Crystal record: Ag6Au2TeSe3 (R3)

This crystal was built from Ag3AuSe2 (R32) by replacing 25% of the Se by Te in an ordered pattern.

How was it computed?
The geometry is from r2SCAN (our DFT code, 500 eV cutoff) under symmetry constraints. Values from the hybrid HSE06 (VASP) and PBEsol (our DFT code) follow a separate relaxation.

Computing times, on virtual CPUs of a shared AMD EPYC server
Method | k-points | One run
r2SCAN (our DFT code) | 5×5×5 | 2.6 min on 1 CPU
PBEsol (our DFT code) | 5×5×5 | 87 s on 1 CPU
r2SCAN+D4 (VASP) | 5×5×5 | not given
mBEEF (VASP) | 5×5×5 | not given
HSE06 (VASP) | 2×2×2 | not given
One run is the wall time to compute the 12-atom cell from scratch, at fixed geometry with those k-points, plus any analysis of its bands, orbitals and charges, which differs between methods. Semilocal runs correct the energies, forces and stresses of HSE06 (VASP) for a coarse k-mesh, and a single run's time leaves them out.

Spin-orbit coupling is left out of the properties listed below, though the crystal holds Te. The HSE06 k-mesh is coarse, which can put its gap about 0.05 eV off.

Where are the atoms?
The crystal is trigonal (R3). Its primitive cell in extended XYZ format, in Å:
12
Lattice="-3.7365 2.1573 5.7359 0 4.3145 -5.7359 -3.7365 -2.1573 -5.7359" pbc="T T T"
Te -3.736 2.157 3.998
Se -3.736 2.157 -4.651
Se -3.736 2.157 -1.098
Se -3.736 2.157 -9.625
Ag -4.804 0.193 -2.888
Ag -1.169 2.303 -5.738
Ag -4.904 4.064 -2.888
Ag -4.894 -0.139 -5.738
Ag -1.502 2.215 -2.888
Ag -5.146 4.308 -5.738
Au -3.736 2.157 1.384
Au -3.736 2.157 -7.146

What is known of its stability?
At 0 K, r2SCAN finds no imaginary vibration at the zone centre.

What does the calculation predict?
Method | Band gap (eV) | Formation energy (eV/atom) | Volume per atom (Å³) | Bulk modulus (GPa)
r2SCAN | 0.33 | −0.104 | 23.12 | n/a
HSE06 | 0.75 | −0.154 | 23.41 | n/a
PBEsol | 0.00 | −0.013 | 22.04 | 66

In r2SCAN the gap is indirect; the valence edge is mainly Se p and Ag d. The machine-learned potential PET-OMat-S disagrees on the bulk modulus, giving 46 GPa.